Relaxed structures: Y2CoGa8

In Y2CoGa8, one Ga atom in 24 (site 3 of 3) was replaced by Al or Cd. All runs used one cell of 33 atoms, in which the atoms and the lattice relaxed.

Y2CoGa8 (Cmmm), relaxed in LDA:
{"group": "Cmmm", "cell": {"a": 5.825, "b": 5.84, "c": 10.846}, "sites": [["Co", "2a", 0, 0, 0], ["Ga", "4f", 0.25, 0.25, 0.5], ["Ga", "4l", 0, 0.5, 0.304], ["Ga", "8m", 0.25, 0.25, 0.1162], ["Y", "4k", 0, 0, 0.3059]]}

Al substituting for Ga (site 3 of 3) in Y2CoGa8 (Cmmm), 1 in 24, relaxed in LDA:
{"group": "Cmm2", "cell": {"a": 5.831, "b": 17.538, "c": 10.828}, "sites": [["Al", "2b", 0, 0.5, 0.6928], ["Co", "2a", 0, 0, 0.0002], ["Co", "4e", 0, 0.3332, 0.0003], ["Ga", "2b", 0, 0.5, 0.3045], ["Ga", "4c", 0.25, 0.25, 0.1167], ["Ga", "4c", 0.25, 0.25, 0.4995], ["Ga", "4c", 0.25, 0.25, 0.8845], ["Ga", "4e", 0, 0.1665, 0.6966], ["Ga", "4e", 0, 0.1667, 0.3037], ["Ga", "8f", 0.2479, 0.4173, 0.8828], ["Ga", "8f", 0.2486, 0.417, 0.5011], ["Ga", "8f", 0.2499, 0.0834, 0.1158], ["Y", "2a", 0, 0, 0.3062], ["Y", "2a", 0, 0, 0.6943], ["Y", "4e", 0, 0.3321, 0.6943], ["Y", "4e", 0, 0.3335, 0.3061]]}

Cd substituting for Ga (site 3 of 3) in Y2CoGa8 (Cmmm), 1 in 24, relaxed in LDA:
{"group": "Cmm2", "cell": {"a": 5.852, "b": 17.589, "c": 10.836}, "sites": [["Cd", "2b", 0, 0.5, 0.6932], ["Co", "2a", 0, 0, 0.0009], ["Co", "4e", 0, 0.3331, 0.001], ["Ga", "2b", 0, 0.5, 0.3041], ["Ga", "4c", 0.25, 0.25, 0.1167], ["Ga", "4c", 0.25, 0.25, 0.4988], ["Ga", "4c", 0.25, 0.25, 0.8851], ["Ga", "4e", 0, 0.1654, 0.6973], ["Ga", "4e", 0, 0.1668, 0.3035], ["Ga", "8f", 0.2475, 0.0845, 0.5006], ["Ga", "8f", 0.2493, 0.0839, 0.8833], ["Ga", "8f", 0.2494, 0.4169, 0.1157], ["Y", "2a", 0, 0, 0.3051], ["Y", "2a", 0, 0, 0.6944], ["Y", "4e", 0, 0.3296, 0.6946], ["Y", "4e", 0, 0.3336, 0.3051]]}
